Relaxed structures: Zr2Ag

The Zr and Ag atoms of Zr2Ag were arranged in different patterns on the sites that they share. All patterns used one cell of 6 atoms, and the atoms and the lattice relaxed.

Zr2Ag (Fmmm), relaxed in PBE (GPAW):
{"group": "Fmmm", "cell": {"a": 4.601, "b": 4.608, "c": 12.106}, "sites": [["Ag", "4a", 0, 0, 0], ["Zr", "8i", 0, 0, 0.3368]]}

Zr2Ag (Cmcm), relaxed in PBE (GPAW):
{"group": "Cmcm", "cell": {"a": 4.267, "b": 13.615, "c": 4.318}, "sites": [["Ag", "4c", 0, 0.0787, 0.75], ["Zr", "4c", 0, 0.2565, 0.25], ["Zr", "4c", 0, 0.4213, 0.75]]}

Zr2Ag (Cmmm), relaxed in PBE (GPAW):
{"group": "Cmmm", "cell": {"a": 4.334, "b": 13.254, "c": 4.361}, "sites": [["Ag", "4i", 0, 0.1728, 0], ["Zr", "2b", 0, 0.5, 0], ["Zr", "2d", 0, 0, 0.5], ["Zr", "4j", 0, 0.3307, 0.5]]}
